Relaxed structures: Co2FeSi

Biaxial strain was applied to Co2FeSi in the (001) plane. Positive strain is tensile. The atoms and the rest of the lattice relaxed, so that the only stress is the imposed one.

Co2FeSi (Fm-3m), +0.75% biaxial strain in the (001) plane, spin-polarized, relaxed in r2SCAN (our DFT code):
{"group": "I4/mmm", "cell": {"a": 3.99, "c": 5.56}, "sites": [["Co", "4d", 0, 0.5, 0.25], ["Fe", "2a", 0, 0, 0], ["Si", "2b", 0, 0, 0.5]]}

Co2FeSi (Fm-3m), +0.75% biaxial strain in the (001) plane, spin-polarized, relaxed in PBEsol (our DFT code):
{"group": "I4/mmm", "cell": {"a": 3.954, "c": 5.492}, "sites": [["Co", "4d", 0, 0.5, 0.25], ["Fe", "2a", 0, 0, 0], ["Si", "2b", 0, 0, 0.5]]}

Co2FeSi (Fm-3m), +0.75% biaxial strain in the (001) plane, spin-polarized, relaxed in HSE06 (our DFT code):
{"group": "I4/mmm", "cell": {"a": 4.0, "c": 5.58}, "sites": [["Co", "4d", 0, 0.5, 0.25], ["Fe", "2a", 0, 0, 0], ["Si", "2b", 0, 0, 0.5]]}

Co2FeSi (Fm-3m), +1.5% biaxial strain in the (001) plane, spin-polarized, relaxed in r2SCAN (our DFT code):
{"group": "I4/mmm", "cell": {"a": 4.019, "c": 5.522}, "sites": [["Co", "4d", 0, 0.5, 0.25], ["Fe", "2a", 0, 0, 0], ["Si", "2b", 0, 0, 0.5]]}

Co2FeSi (Fm-3m), +1.5% biaxial strain in the (001) plane, spin-polarized, relaxed in PBEsol (our DFT code):
{"group": "I4/mmm", "cell": {"a": 3.983, "c": 5.44}, "sites": [["Co", "4d", 0, 0.5, 0.25], ["Fe", "2a", 0, 0, 0], ["Si", "2b", 0, 0, 0.5]]}

Co2FeSi (Fm-3m), +1.5% biaxial strain in the (001) plane, spin-polarized, relaxed in HSE06 (our DFT code):
{"group": "I4/mmm", "cell": {"a": 4.03, "c": 5.544}, "sites": [["Co", "4d", 0, 0.5, 0.25], ["Fe", "2a", 0, 0, 0], ["Si", "2b", 0, 0, 0.5]]}

Co2FeSi (Fm-3m), +2.25% biaxial strain in the (001) plane, spin-polarized, relaxed in r2SCAN (our DFT code):
{"group": "I4/mmm", "cell": {"a": 4.049, "c": 5.485}, "sites": [["Co", "4d", 0, 0.5, 0.25], ["Fe", "2a", 0, 0, 0], ["Si", "2b", 0, 0, 0.5]]}

Co2FeSi (Fm-3m), +2.25% biaxial strain in the (001) plane, spin-polarized, relaxed in PBEsol (our DFT code):
{"group": "I4/mmm", "cell": {"a": 4.013, "c": 5.388}, "sites": [["Co", "4d", 0, 0.5, 0.25], ["Fe", "2a", 0, 0, 0], ["Si", "2b", 0, 0, 0.5]]}

Co2FeSi (Fm-3m), +2.25% biaxial strain in the (001) plane, spin-polarized, relaxed in LDA (VASP):
{"group": "I4/mmm", "cell": {"a": 3.967, "c": 5.296}, "sites": [["Co", "4d", 0, 0.5, 0.25], ["Fe", "2a", 0, 0, 0], ["Si", "2b", 0, 0, 0.5]]}

Co2FeSi (Fm-3m), +2.25% biaxial strain in the (001) plane, spin-polarized, relaxed in HSE06 (our DFT code):
{"group": "I4/mmm", "cell": {"a": 4.06, "c": 5.505}, "sites": [["Co", "4d", 0, 0.5, 0.25], ["Fe", "2a", 0, 0, 0], ["Si", "2b", 0, 0, 0.5]]}

Co2FeSi (Fm-3m), +2.25% biaxial strain in the (001) plane, other dimensions held, spin-polarized, relaxed in r2SCAN (our DFT code):
{"group": "I4/mmm", "cell": {"a": 4.049, "c": 5.6}, "sites": [["Co", "4d", 0, 0.5, 0.25], ["Fe", "2a", 0, 0, 0], ["Si", "2b", 0, 0, 0.5]]}

Co2FeSi (Fm-3m), +2.25% biaxial strain in the (001) plane, other dimensions held, spin-polarized, relaxed in PBEsol (our DFT code):
{"group": "I4/mmm", "cell": {"a": 4.013, "c": 5.55}, "sites": [["Co", "4d", 0, 0.5, 0.25], ["Fe", "2a", 0, 0, 0], ["Si", "2b", 0, 0, 0.5]]}

Co2FeSi (Fm-3m), +2.25% biaxial strain in the (001) plane, other dimensions held, spin-polarized, relaxed in HSE06 (our DFT code):
{"group": "I4/mmm", "cell": {"a": 4.06, "c": 5.615}, "sites": [["Co", "4d", 0, 0.5, 0.25], ["Fe", "2a", 0, 0, 0], ["Si", "2b", 0, 0, 0.5]]}
